Computed properties of K3Na6As2P (Immm)

K3Na6As2P was modelled from KNa2P (Fm-3m) by replacing 66.7% of the P by As in an ordered pattern.

Method
r2SCAN: meta-GGA DFT, gave the structure
PBEsol: plane-wave DFT, relaxed for itself

Computing times, on virtual CPUs of a shared Intel Xeon server
Method | k-points | One run
r2SCAN | 5×5×5 | 2.6 min on 1 CPU
PBEsol | 5×5×5 | 93 s on 1 CPU
HSE06 | 3×3×3 | 72 s on 2 CPUs
One run is the wall time to compute the 12-atom cell from scratch, at fixed geometry with those k-points, plus any analysis of its bands, orbitals and charges, which differs between methods.

The formation energy's elemental references include orthorhombic P.

Properties
Property | r2SCAN | PBEsol
Band gap (eV) | 1.35 | 0.67
Formation energy (eV/atom) | −0.479 | −0.334
Volume per atom (Å³) | 24.13 | 24.07
Mean static permittivity | 15.2 | n/a
Bulk modulus (GPa) | n/a | 23
Harmonic-mean electron mass (m_e) | 0.141 | 0.084
Harmonic-mean hole mass (m_e) | 0.36 | 0.23
Long-wavelength refractive index | 2.49 | n/a
Shear modulus (GPa) | n/a | 14
Debye temperature from elasticity (K) | n/a | 272

In r2SCAN the gap is direct in this ordered cell; the valence edge is mainly As p and P p.

Stability
At 0 K, r2SCAN finds no imaginary vibration at the zone centre.

Structure
The crystal is orthorhombic (Immm). Its primitive cell in extended XYZ format, in Å:
12
Lattice="0 3.6423 3.6423 7.2802 0 0 -3.6401 3.639 -7.2813" pbc="T T T"
Na -1.842 5.432 -5.432
Na 1.861 5.461 -1.819
Na 5.438 1.848 -1.848
Na 1.842 5.432 -5.432
Na -1.861 5.461 -1.819
Na 1.842 1.848 -1.848
As 0 7.279 -3.636
As 0 3.644 -0.002
P 3.64 3.64 -3.64
K 0 0.024 -0.024
K 0 3.64 -3.64
K 3.64 3.618 0.025